Relaxed structures: V4HfTiO10

In V4HfTiO10, one O atom in 30 (next to 1 Hf and 2 V) was replaced by N or S. All runs used one cell of 48 atoms, in which the atoms and the lattice relaxed.

V4HfTiO10 (Amm2), spin-polarized, relaxed in HSE06:
{"group": "Amm2", "cell": {"a": 10.062, "b": 3.757, "c": 9.977}, "sites": [["Hf", "2b", 0.5, 0, 0.8101], ["O", "2a", 0, 0, 0.7534], ["O", "2b", 0.5, 0, 0.2315], ["O", "4c", 0.1254, 0, 0.0509], ["O", "4c", 0.1714, 0, 0.3064], ["O", "4c", 0.315, 0, 0.6957], ["O", "4c", 0.3604, 0, 0.9552], ["Ti", "2a", 0, 0, 0.1871], ["V", "4c", 0.1871, 0, 0.8624], ["V", "4c", 0.2987, 0, 0.1382]]}

V4HfTiO10 (Amm2), spin-polarized, relaxed in PBEsol:
{"group": "Amm2", "cell": {"a": 9.941, "b": 3.766, "c": 9.802}, "sites": [["Hf", "2b", 0.5, 0, 0.8064], ["O", "2a", 0, 0, 0.7627], ["O", "2b", 0.5, 0, 0.2269], ["O", "4c", 0.1263, 0, 0.0478], ["O", "4c", 0.1802, 0, 0.3135], ["O", "4c", 0.3133, 0, 0.6889], ["O", "4c", 0.361, 0, 0.9552], ["Ti", "2a", 0, 0, 0.1918], ["V", "4c", 0.1851, 0, 0.8621], ["V", "4c", 0.2962, 0, 0.1385]]}

V4HfTiO10 (Amm2), spin-polarized, relaxed in r2SCAN:
{"group": "Amm2", "cell": {"a": 10.074, "b": 3.757, "c": 9.962}, "sites": [["Hf", "2b", 0.5, 0, 0.8074], ["O", "2a", 0, 0, 0.7593], ["O", "2b", 0.5, 0, 0.2301], ["O", "4c", 0.1252, 0, 0.0512], ["O", "4c", 0.1764, 0, 0.3087], ["O", "4c", 0.3161, 0, 0.6931], ["O", "4c", 0.3604, 0, 0.9545], ["Ti", "2a", 0, 0, 0.1873], ["V", "4c", 0.1873, 0, 0.863], ["V", "4c", 0.2986, 0, 0.1375]]}

V4HfTiO10 (Amm2), spin-polarized, relaxed in PBE0-1/3:
{"group": "Amm2", "cell": {"a": 10.04, "b": 3.751, "c": 9.955}, "sites": [["Hf", "2b", 0.5, 0, 0.8105], ["O", "2a", 0, 0, 0.7525], ["O", "2b", 0.5, 0, 0.2316], ["O", "4c", 0.1253, 0, 0.051], ["O", "4c", 0.1706, 0, 0.3062], ["O", "4c", 0.315, 0, 0.6961], ["O", "4c", 0.3603, 0, 0.9552], ["Ti", "2a", 0, 0, 0.1869], ["V", "4c", 0.1868, 0, 0.8623], ["V", "4c", 0.2988, 0, 0.1384]]}

N substituting for O (next to 1 Hf and 2 V) in V4HfTiO10 (Amm2), 1 in 30, spin-polarized, relaxed in HSE06:
48
Lattice="-0.0084 -5.6323 4.9824 0.0084 -5.6323 -4.9824 10.0644 0 -0.0172" pbc="T T T"
N 6.414 -5.632 -4.664
O 3.618 -5.632 -4.529
V 8.195 -5.632 -3.668
V 1.877 -5.632 -3.612
O 1.735 -7.511 -3.051
O 8.345 -7.508 -3.072
Hf 5.017 -5.632 -3.073
O 1.735 -3.753 -3.051
O 8.345 -3.756 -3.072
O 0.006 -5.632 -2.529
O 5.04 -7.514 -2.307
O 5.04 -3.751 -2.307
O 6.894 -5.632 -1.992
Ti 10.064 -7.508 -1.884
O 3.174 -5.632 -1.942
Ti 10.064 -3.756 -1.884
V 3.009 -7.519 -1.378
V 7.072 -7.508 -1.392
V 7.072 -3.756 -1.392
V 3.009 -3.746 -1.378
O 1.267 -7.515 -0.507
O 8.809 -7.505 -0.521
O 1.267 -3.75 -0.507
O 8.809 -3.76 -0.521
O 3.631 -7.506 0.445
O 6.443 -7.502 0.436
O 3.631 -3.759 0.445
O 6.443 -3.763 0.436
V 1.881 -7.51 1.368
V 8.183 -7.501 1.363
V 1.881 -3.755 1.368
V 8.183 -3.764 1.363
Hf 5.041 -7.516 1.881
O 1.713 -5.632 1.927
O 8.384 -5.632 1.892
Hf 5.041 -3.749 1.881
O 0 -7.52 2.455
O 0 -3.745 2.455
O 5.09 -5.632 2.669
O 3.177 -7.499 3.029
O 6.903 -7.5 3.038
O 3.177 -3.766 3.029
O 6.903 -3.765 3.038
Ti 10.038 -5.632 3.073
V 2.977 -5.632 3.617
V 6.931 -5.632 3.709
O 8.776 -5.632 4.429
O 1.241 -5.632 4.476

N substituting for O (next to 1 Hf and 2 V) in V4HfTiO10 (Amm2), 1 in 30, spin-polarized, relaxed in PBEsol:
48
Lattice="-0.0178 -5.6327 4.8927 0.0178 -5.6327 -4.8927 9.9704 0 -0.0359" pbc="T T T"
N 6.301 -5.633 -4.514
O 3.575 -5.633 -4.419
V 8.001 -5.633 -3.702
V 1.815 -5.633 -3.546
O 1.822 -7.502 -3.061
O 8.23 -7.478 -3.128
O 1.822 -3.763 -3.061
O 8.23 -3.787 -3.128
Hf 4.961 -5.633 -2.949
O 9.973 -5.633 -2.573
O 4.998 -7.528 -2.196
O 4.998 -3.737 -2.196
Ti 9.958 -7.496 -1.907
O 6.883 -5.633 -1.902
Ti 9.958 -3.769 -1.907
O 3.108 -5.633 -1.823
V 2.95 -7.528 -1.354
V 7.015 -7.517 -1.396
V 2.95 -3.738 -1.354
V 7.015 -3.748 -1.396
O 1.267 -7.52 -0.464
O 8.714 -7.516 -0.515
O 1.267 -3.745 -0.464
O 8.714 -3.749 -0.515
O 3.601 -7.508 0.442
O 6.378 -7.513 0.407
O 3.601 -3.758 0.442
O 6.378 -3.753 0.407
V 1.835 -7.523 1.349
V 8.102 -7.508 1.329
V 8.102 -3.757 1.329
V 1.835 -3.743 1.349
O 8.3 -5.633 1.694
O 1.781 -5.633 1.824
Hf 4.989 -7.509 1.873
Hf 4.989 -3.756 1.873
O 0.004 -7.536 2.315
O 0.004 -3.73 2.315
O 5.021 -5.633 2.651
O 3.139 -7.488 3.042
O 6.89 -7.481 3.01
Ti -0.008 -5.633 2.95
O 3.139 -3.777 3.042
O 6.89 -3.785 3.01
V 2.92 -5.633 3.567
V 6.934 -5.633 3.639
O 8.709 -5.633 4.326
O 1.232 -5.633 4.422

N substituting for O (next to 1 Hf and 2 V) in V4HfTiO10 (Amm2), 1 in 30, spin-polarized, relaxed in r2SCAN:
48
Lattice="-0.0178 -5.6299 4.9835 0.0178 -5.6299 -4.9835 10.0649 0 -0.0361" pbc="T T T"
N 6.387 -5.63 -4.637
O 3.614 -5.63 -4.516
V 8.174 -5.63 -3.72
V 1.881 -5.63 -3.62
O 1.788 -7.508 -3.078
O 8.31 -7.497 -3.126
O 1.788 -3.751 -3.078
O 8.31 -3.763 -3.126
Hf 5.022 -5.63 -3.038
O 10.071 -5.63 -2.623
O 5.047 -7.514 -2.286
O 5.047 -3.745 -2.286
O 6.9 -5.63 -1.98
Ti 10.066 -7.501 -1.913
O 3.179 -5.63 -1.914
Ti 10.066 -3.759 -1.913
V 3.011 -7.518 -1.373
V 7.09 -7.505 -1.399
V 7.09 -3.755 -1.399
V 3.011 -3.741 -1.373
O 1.261 -7.511 -0.516
O 8.803 -7.509 -0.548
O 8.803 -3.751 -0.548
O 1.261 -3.749 -0.516
O 6.444 -7.503 0.442
O 6.444 -3.757 0.442
O 3.629 -7.504 0.45
O 3.629 -3.756 0.45
V 8.173 -7.498 1.346
V 8.173 -3.762 1.346
V 1.881 -7.509 1.357
V 1.881 -3.751 1.357
O 8.368 -5.63 1.813
Hf 5.043 -7.513 1.903
O 1.753 -5.63 1.903
Hf 5.043 -3.747 1.903
O -0.005 -7.522 2.398
O -0.005 -3.737 2.398
O 5.085 -5.63 2.672
O 6.902 -7.492 3.048
Ti 10.04 -5.63 3.035
O 6.902 -3.768 3.048
O 3.185 -7.494 3.052
O 3.185 -3.766 3.052
V 2.968 -5.63 3.627
V 6.932 -5.63 3.727
O 8.762 -5.63 4.388
O 1.224 -5.63 4.465

N substituting for O (next to 1 Hf and 2 V) in V4HfTiO10 (Amm2), 1 in 30, spin-polarized, relaxed in PBE0-1/3:
48
Lattice="-0.0076 -5.622 4.9713 0.0076 -5.622 -4.9713 10.0441 0 -0.0155" pbc="T T T"
N 6.405 -5.622 -4.656
O 3.609 -5.622 -4.518
V 8.184 -5.622 -3.654
V 1.87 -5.622 -3.602
O 8.334 -7.495 -3.06
Hf 5.007 -5.622 -3.072
O 8.334 -3.749 -3.06
O 1.725 -7.498 -3.042
O 1.725 -3.746 -3.042
O 0.006 -5.622 -2.516
O 5.03 -7.5 -2.303
O 5.03 -3.744 -2.303
O 6.879 -5.622 -1.99
Ti 10.044 -7.495 -1.877
O 3.168 -5.622 -1.942
Ti 10.044 -3.749 -1.877
V 3.005 -7.504 -1.376
V 7.055 -7.495 -1.39
V 3.005 -3.74 -1.376
V 7.055 -3.749 -1.39
O 1.264 -7.501 -0.507
O 8.792 -7.491 -0.52
O 8.792 -3.752 -0.52
O 1.264 -3.743 -0.507
O 3.623 -7.491 0.445
O 6.43 -7.488 0.436
O 3.623 -3.752 0.445
O 6.43 -3.756 0.436
V 1.874 -7.495 1.367
V 8.172 -7.487 1.363
V 8.172 -3.757 1.363
V 1.874 -3.749 1.367
Hf 5.031 -7.501 1.874
O 1.705 -5.622 1.926
O 8.369 -5.622 1.892
Hf 5.031 -3.743 1.874
O 0.001 -7.505 2.457
O 0.001 -3.739 2.457
O 5.077 -5.622 2.665
O 3.171 -7.486 3.019
O 6.89 -7.484 3.03
O 3.171 -3.758 3.019
O 6.89 -3.76 3.03
Ti 10.017 -5.622 3.072
V 2.975 -5.622 3.607
V 6.916 -5.622 3.699
O 8.758 -5.622 4.419
O 1.238 -5.622 4.464

S substituting for O (next to 1 Hf and 2 V) in V4HfTiO10 (Amm2), 1 in 30, spin-polarized, relaxed in HSE06:
48
Lattice="-0.0534 -5.6058 5.0471 0.0217 -5.6164 -5.0596 10.1339 0.0278 -0.0762" pbc="T T T"
O 3.575 -5.751 -4.502
V 8.285 -5.545 -3.758
V 1.875 -5.635 -3.623
O 8.411 -7.429 -3.187
O 1.72 -7.513 -3.057
O 1.749 -3.747 -3.065
O 8.485 -3.715 -3.126
Hf 4.921 -5.612 -2.949
O 0.018 -5.625 -2.529
O 5.046 -7.523 -2.31
O 5.003 -3.715 -2.204
O 6.912 -5.61 -2.073
Ti 10.118 -7.478 -1.96
O 3.119 -5.622 -1.894
Ti 0.017 -3.741 -1.872
V 7.104 -7.483 -1.479
V 7.107 -3.742 -1.454
V 2.984 -7.555 -1.378
V 3.002 -3.684 -1.367
O 8.848 -7.509 -0.612
O 8.859 -3.734 -0.602
O 1.244 -7.525 -0.507
O 1.254 -3.699 -0.488
S 6.221 -10.468 0.255
O 3.605 -7.55 0.442
O 6.484 -7.356 0.363
O 6.466 -3.67 0.354
O 3.607 -3.72 0.456
V 8.218 -7.477 1.273
V 8.246 -3.68 1.266
V 1.866 -7.487 1.388
V 1.873 -3.752 1.398
Hf 5.059 -7.527 1.829
O 8.44 -5.598 1.809
Hf 5.064 -3.737 1.834
O 1.696 -5.617 1.981
O 10.102 -3.718 2.415
O -0.012 -7.483 2.494
O 5.107 -5.631 2.512
O 6.932 -7.494 2.937
O 6.985 -3.701 2.854
O 3.17 -7.447 3.038
O 3.192 -3.787 3.06
Ti -0.025 -5.626 3.153
V 7.142 -5.596 3.387
V 2.958 -5.624 3.711
O 8.794 -5.656 4.421
O 1.212 -5.59 4.541

S substituting for O (next to 1 Hf and 2 V) in V4HfTiO10 (Amm2), 1 in 30, spin-polarized, relaxed in PBEsol:
48
Lattice="-0.081 -5.6381 4.955 -0.0121 -5.625 -4.9414 10.0042 0.0842 -0.0696" pbc="T T T"
O 3.514 -5.813 -4.403
V 8.123 -5.491 -3.705
V 1.782 -5.651 -3.539
O 8.169 -7.368 -3.196
O 1.81 -3.762 -3.072
O 8.32 -3.663 -3.105
O 1.722 -7.532 -3.034
Hf 4.804 -5.618 -2.846
O 9.963 -5.555 -2.628
O 4.941 -7.529 -2.196
O 4.908 -3.715 -2.087
O 6.798 -5.603 -1.975
Ti 9.931 -7.431 -1.926
Ti 0.014 -3.746 -1.876
O 3.011 -5.615 -1.773
V 6.997 -7.472 -1.422
V 7.01 -3.755 -1.414
V 2.887 -7.562 -1.348
V 2.924 -3.654 -1.344
O 8.716 -3.709 -0.566
O 8.679 -7.487 -0.527
O 1.197 -7.519 -0.448
O 1.233 -3.694 -0.431
S 6.048 -10.38 0.268
O 3.531 -7.577 0.446
O 6.364 -7.33 0.382
O 6.364 -3.651 0.364
O 3.55 -3.732 0.462
V 8.073 -7.422 1.318
V 8.134 -3.606 1.259
V 1.781 -7.522 1.382
V 1.813 -3.769 1.381
O 8.246 -5.538 1.719
Hf 4.954 -7.569 1.837
O 1.72 -5.63 1.903
Hf 4.986 -3.746 1.852
O 9.955 -3.664 2.288
O -0.049 -7.509 2.377
O 5.02 -5.657 2.496
O 6.932 -3.669 2.865
O 6.827 -7.53 2.992
Ti 9.933 -5.554 2.991
O 3.092 -7.446 3.054
O 3.148 -3.807 3.088
V 7.011 -5.622 3.329
V 2.866 -5.626 3.654
O 8.653 -5.64 4.372
O 1.179 -5.594 4.503

S substituting for O (next to 1 Hf and 2 V) in V4HfTiO10 (Amm2), 1 in 30, spin-polarized, relaxed in r2SCAN:
48
Lattice="-0.0596 -5.618 5.0361 0.0078 -5.621 -5.0403 10.1499 0.046 -0.0682" pbc="T T T"
O 3.567 -5.754 -4.474
V 8.3 -5.544 -3.768
V 1.863 -5.632 -3.604
O 8.371 -7.413 -3.184
O 1.748 -7.521 -3.06
O 1.787 -3.74 -3.077
O 8.455 -3.694 -3.135
Hf 4.913 -5.612 -2.917
O 0.009 -5.628 -2.568
O 5.026 -7.517 -2.27
O 4.999 -3.723 -2.174
O 6.899 -5.607 -2.041
Ti 10.121 -7.464 -1.935
O 3.11 -5.618 -1.853
Ti 0.009 -3.735 -1.872
V 2.979 -7.558 -1.367
V 7.113 -7.475 -1.446
V 7.13 -3.758 -1.434
V 2.996 -3.679 -1.35
O 8.846 -7.491 -0.58
O 8.87 -3.716 -0.598
O 1.227 -7.531 -0.497
O 1.246 -3.693 -0.482
S 6.22 -10.529 0.242
O 3.6 -7.569 0.445
O 6.489 -7.385 0.401
O 6.484 -3.667 0.376
O 3.613 -3.705 0.466
V 8.211 -7.457 1.304
V 8.24 -3.65 1.275
V 1.855 -7.489 1.384
V 1.877 -3.755 1.394
O 8.387 -5.564 1.785
Hf 5.038 -7.555 1.856
Hf 5.072 -3.728 1.867
O 1.751 -5.619 1.96
O -0.032 -7.479 2.437
O 10.11 -3.702 2.375
O 5.107 -5.643 2.484
O 6.978 -3.661 2.882
O 6.897 -7.534 2.994
O 3.178 -7.453 3.06
O 3.22 -3.792 3.088
Ti -0.039 -5.625 3.167
V 7.107 -5.635 3.329
V 2.954 -5.625 3.712
O 8.819 -5.665 4.411
O 1.215 -5.593 4.539

S substituting for O (next to 1 Hf and 2 V) in V4HfTiO10 (Amm2), 1 in 30, spin-polarized, relaxed in PBE0-1/3:
48
Lattice="-0.0526 -5.5967 5.0344 0.0203 -5.6076 -5.0474 10.1118 0.0284 -0.074" pbc="T T T"
O 3.57 -5.746 -4.494
V 8.272 -5.535 -3.743
V 1.866 -5.628 -3.615
O 8.399 -7.416 -3.176
O 1.737 -3.742 -3.054
O 8.473 -3.708 -3.114
O 1.708 -7.501 -3.047
Hf 4.911 -5.603 -2.948
O 0.016 -5.616 -2.518
O 5.034 -7.51 -2.305
O 4.991 -3.711 -2.199
O 6.899 -5.602 -2.072
Ti 10.096 -7.467 -1.953
O 3.113 -5.613 -1.895
Ti 0.016 -3.735 -1.867
V 7.086 -7.471 -1.475
V 7.091 -3.735 -1.452
V 2.978 -7.542 -1.377
V 2.997 -3.681 -1.365
O 8.828 -7.499 -0.609
O 8.841 -3.73 -0.6
O 1.239 -7.512 -0.507
O 1.25 -3.693 -0.488
S 6.21 -10.43 0.256
O 3.596 -7.538 0.441
O 6.47 -7.333 0.363
O 6.453 -3.664 0.354
O 3.598 -3.717 0.456
V 8.206 -7.463 1.273
V 8.23 -3.675 1.266
V 1.858 -7.474 1.386
V 1.865 -3.748 1.397
Hf 5.048 -7.516 1.82
O 8.423 -5.588 1.813
Hf 5.052 -3.731 1.827
O 1.688 -5.609 1.979
O 10.08 -3.713 2.419
O -0.012 -7.471 2.494
O 5.092 -5.623 2.512
O 6.969 -3.694 2.844
O 6.916 -7.482 2.928
O 3.162 -7.437 3.027
O 3.184 -3.78 3.05
Ti -0.025 -5.618 3.15
V 7.119 -5.587 3.379
V 2.96 -5.616 3.698
O 8.776 -5.652 4.411
O 1.211 -5.58 4.53
